Trigonal Ge6H12N3OP from first principles

This crystal was derived from C6H12N3OP (R3m) by replacing C by Ge.

We optimised the atoms and lattice with plane-wave HSE06+D3 in VASP, keeping the symmetry. We then ran the hybrid HISS+SOC (our DFT code) on the result. For comparison we relaxed it with r2SCAN+D3(BJ) (our DFT code).

Computing times, on virtual CPUs of a shared AMD EPYC server
Method | k-points | One run
HSE06+D3 (VASP) | 3×3×3 | not given
r2SCAN+D3(BJ) (our DFT code) | 3×3×3 | 37 s on 1 CPU
MS1 (VASP) | 3×3×3 | not given
r2SCAN+rVV10 (our DFT code) | 3×3×3 | 24 s on 1 CPU
HISS+SOC (our DFT code) | 2×2×2 | 73 s on 6 CPUs
HSE06+BSE (VASP) | 4×4×4 | not given
One run is the wall time to compute the 23-atom cell from scratch, at fixed geometry with those k-points, plus any analysis of its bands, orbitals and charges, which differs between methods. Semilocal runs correct the energies, forces and stresses of HSE06+D3 (VASP) for a coarse k-mesh, and a single run's time leaves them out. The time of a method with +BSE in its name includes its semilocal bands and screening, but not the run whose gap it borrows.

The formation energy's elemental references include orthorhombic P. HSE06+D3 (VASP): In tests on layered crystals, this functional mostly had a layer's own lattice within 1%, but put the layers 2 to 3% too far apart. HISS is a doubly range-separated hybrid on PBE, with exact exchange only at middle range. The HSE06+D3 k-mesh is coarse, which can put its gap about 0.05 eV off.

Property | HSE06+D3 | r2SCAN+D3(BJ) | HISS+SOC
Band gap (eV) | 3.86 | 2.92 | 4.36
Formation energy (eV/atom) | n/a | −0.017 | n/a
Volume per atom (Å³) | 13.96 | 13.26 | n/a
Harmonic-mean electron mass (m_e) | n/a | 0.923 | n/a

In HSE06+D3 the gap is direct. The machine-learned potential MACE-MPA-0+D3(BJ) has no result, as it relaxes the crystal to another structure. Excitons were added by the Bethe-Salpeter equation (HSE06+BSE, in VASP), on r2SCAN bands moved rigidly to the gap of HSE06+D3. In tests, such excitons' binding energies lay 10 to 90% above those of published calculations. The ions are held still. In a polar crystal their screening weakens the real binding, at times severalfold if it is well under 1 eV. The equation's k-mesh and limited bands can put its refractive index 5% off, or 10% near the absorption edge. HSE06's gap is often 1 to 3 eV too narrow in a wide-gap crystal, and about 1 eV in a thin film, which puts the excitons too low by as much, and an index up to 15% too high. In HSE06+BSE, the lowest direct exciton's binding energy is 1.23 eV and the mean refractive index at 589 nm is 1.99. The binding energy counts from the smallest direct gap, and that exciton is dark or weak.

At 0 K, rVV10 in our DFT code finds no imaginary vibration at the zone centre.

data_Ge6H12N3OP
_symmetry_space_group_name_H-M 'R3m'
_symmetry_Int_Tables_number 160
_cell_length_a 11.394
_cell_length_b 11.394
_cell_length_c 8.568
_cell_angle_alpha 90
_cell_angle_beta 90
_cell_angle_gamma 120
loop_
_atom_site_label
_atom_site_fract_x
_atom_site_fract_y
_atom_site_fract_z
H1 0.29 0.034 0.0583
H2 0.1613 0.3226 0.3156
H3 0.0861 0.1722 0.5622
Ge1 0.2119 0.106 0.1018
Ge2 0.09 0.1801 0.385
N1 0.1759 0.0879 0.3129
O1 0 0 0.7978
P1 0 0 0.9732